Crystal record: Ni2AuAgIn2 (Amm2)

The starting structure is that of NiIn (P6/mmm), with 1/3 of the In replaced by Au and 1/3 of the Ni replaced by Ag in one ordered arrangement.

The geometry is from r2SCAN (VASP, 500 eV cutoff) under symmetry constraints. Single-point runs followed with the hybrid HSE06 (VASP) and RPA@r2SCAN (VASP). Values from PBEsol (VASP) follow a separate relaxation.

Computing times, on virtual CPUs of a shared Intel Xeon server
Method | k-points | One run
r2SCAN (VASP) | 9×8×8 | not given
r2SCAN (GPAW) | 9×8×8 | 3.4 min on 8 CPUs
PBEsol (VASP) | 9×8×8 | not given
revTPSS (VASP) | 9×8×8 | not given
HSE06 (VASP) | 8×6×6 | not given
RPA@r2SCAN (VASP) | n/a | not given
One run is the wall time to compute the 6-atom cell from scratch, at fixed geometry with those k-points, plus any analysis of its bands, orbitals and charges, which differs between methods. HSE06 (VASP) takes its exact exchange from every second k-point along each axis. The RPA's time for a cell covers about twenty starts of its program, on the primitive cell and several k-meshes, which count as one run.

The properties listed below are for a state with no moment on Ni. The RPA's numerical error is about 5 meV per atom in a crystal with a clear gap and 15 in one without, or at times three times that, so it doesn't resolve smaller differences. Its formation energies count from magnetic elements whose own energies can be 0.1 to 0.2 eV per atom off. HSE06 tends to make a metal's bands too wide and its moments too large, so a GGA is often nearer to measurement. The density of states is a broadened average over interpolated bands, and can be 20% or more from the value at the Fermi level itself.

Method | Formation energy (eV/atom) | Volume per atom (Å³) | Density of states at E_F (states/eV per atom)
r2SCAN | −0.101 | 18.23 | 0.45
HSE06 | n/a | n/a | 0.32
PBEsol | −0.090 | 17.82 | 0.47
RPA@r2SCAN | −0.069 | n/a | n/a

It has no band gap in r2SCAN, and the states at the Fermi level are mainly Ni d. It has none in HSE06 either.

At 0 K, the machine-learned potential MACE-MPA-0 finds no imaginary vibration in a supercell of 48 atoms.

The crystal is orthorhombic (Amm2). Its primitive cell in POSCAR format:
Ni2AuAgIn2
1.0
4.3724 0 0
0 2.8219 4.4323
0 -2.8219 4.4323
Ni Ag In Au
2 1 2 1
Direct
0 0.4778 0.0112
0 0.0112 0.4778
0 0.5068 0.5068
0.5 0.2801 0.2801
0 0.9838 0.9838
0.5 0.7404 0.7404